Relaxed structures: K3GaO3

In K3GaO3, every K atom was replaced by Na, Rb or Cs. Each began in the structure of K3GaO3, and the atoms and the lattice relaxed within its symmetry.

K3GaO3 (C2/m), relaxed in PBEsol (VASP):
{"group": "C2/m", "cell": {"a": 7.082, "b": 11.049, "c": 6.452, "beta": 101.82}, "sites": [["Ga", "4i", 0.1717, 0, 0.1476], ["K", "4g", 0, 0.2579, 0], ["K", "4h", 0, 0.1929, 0.5], ["K", "4i", 0.1264, 0.5, 0.3518], ["O", "4i", 0.0988, 0, 0.842], ["O", "8j", 0.2059, 0.3627, 0.7335]]}

K3GaO3 (C2/m), relaxed in PBE (SIESTA):
{"group": "C2/m", "cell": {"a": 7.201, "b": 11.257, "c": 6.585, "beta": 101.6}, "sites": [["Ga", "4i", 0.1713, 0, 0.1482], ["K", "4g", 0, 0.2575, 0], ["K", "4h", 0, 0.1932, 0.5], ["K", "4i", 0.1258, 0.5, 0.3511], ["O", "4i", 0.1005, 0, 0.8426], ["O", "8j", 0.2065, 0.3627, 0.7326]]}

Na3GaO3 (C2/m), relaxed in PBE (SIESTA):
{"group": "C2/m", "cell": {"a": 6.545, "b": 10.369, "c": 5.927, "beta": 98.15}, "sites": [["Ga", "4i", 0.1865, 0, 0.1436], ["Na", "4g", 0, 0.2555, 0], ["Na", "4h", 0, 0.1945, 0.5], ["Na", "4i", 0.1239, 0.5, 0.3605], ["O", "4i", 0.1034, 0, 0.814], ["O", "8j", 0.1848, 0.3528, 0.7312]]}

Rb3GaO3 (C2/m), relaxed in PBEsol (VASP):
{"group": "C2/m", "cell": {"a": 7.365, "b": 11.431, "c": 6.763, "beta": 103.49}, "sites": [["Ga", "4i", 0.1658, 0, 0.1489], ["O", "4i", 0.0977, 0, 0.8542], ["O", "8j", 0.2141, 0.3671, 0.7332], ["Rb", "4g", 0, 0.2606, 0], ["Rb", "4h", 0, 0.194, 0.5], ["Rb", "4i", 0.1278, 0.5, 0.3464]]}

Rb3GaO3 (C2/m), relaxed in PBE (SIESTA):
{"group": "C2/m", "cell": {"a": 7.517, "b": 11.703, "c": 6.919, "beta": 103.44}, "sites": [["Ga", "4i", 0.1649, 0, 0.1497], ["O", "4i", 0.0991, 0, 0.8552], ["O", "8j", 0.2154, 0.3675, 0.7322], ["Rb", "4g", 0, 0.259, 0], ["Rb", "4h", 0, 0.1939, 0.5], ["Rb", "4i", 0.1263, 0.5, 0.3452]]}

Cs3GaO3 (C2/m), relaxed in PBEsol (VASP):
{"group": "C2/m", "cell": {"a": 7.628, "b": 11.999, "c": 7.206, "beta": 105.49}, "sites": [["Cs", "4g", 0, 0.2589, 0], ["Cs", "4h", 0, 0.203, 0.5], ["Cs", "4i", 0.1287, 0.5, 0.3388], ["Ga", "4i", 0.1575, 0, 0.1523], ["O", "4i", 0.1017, 0, 0.8732], ["O", "8j", 0.2258, 0.373, 0.7303]]}

Cs3GaO3 (C2/m), relaxed in PBE (SIESTA):
{"group": "C2/m", "cell": {"a": 7.806, "b": 12.308, "c": 7.375, "beta": 105.81}, "sites": [["Cs", "4g", 0, 0.2545, 0], ["Cs", "4h", 0, 0.2017, 0.5], ["Cs", "4i", 0.1241, 0.5, 0.3352], ["Ga", "4i", 0.1561, 0, 0.1544], ["O", "4i", 0.1034, 0, 0.8753], ["O", "8j", 0.228, 0.3734, 0.7273]]}

Rb3GaO3 (C2/m), held on the lattice of K3GaO3, relaxed in PBEsol (VASP):
{"group": "C2/m", "cell": {"a": 7.085, "b": 11.047, "c": 6.45, "beta": 101.83}, "sites": [["Ga", "4i", 0.17, 0, 0.1479], ["O", "4i", 0.0975, 0, 0.8454], ["O", "8j", 0.2099, 0.3636, 0.7321], ["Rb", "4g", 0, 0.2628, 0], ["Rb", "4h", 0, 0.1887, 0.5], ["Rb", "4i", 0.1266, 0.5, 0.3444]]}

Rb3GaO3 (C2/m), held on the lattice of K3GaO3, relaxed in PBE (SIESTA):
{"group": "C2/m", "cell": {"a": 7.207, "b": 11.259, "c": 6.578, "beta": 101.64}, "sites": [["Ga", "4i", 0.1698, 0, 0.1479], ["O", "4i", 0.0986, 0, 0.8455], ["O", "8j", 0.2104, 0.3638, 0.7319], ["Rb", "4g", 0, 0.2624, 0], ["Rb", "4h", 0, 0.1893, 0.5], ["Rb", "4i", 0.1262, 0.5, 0.3443]]}
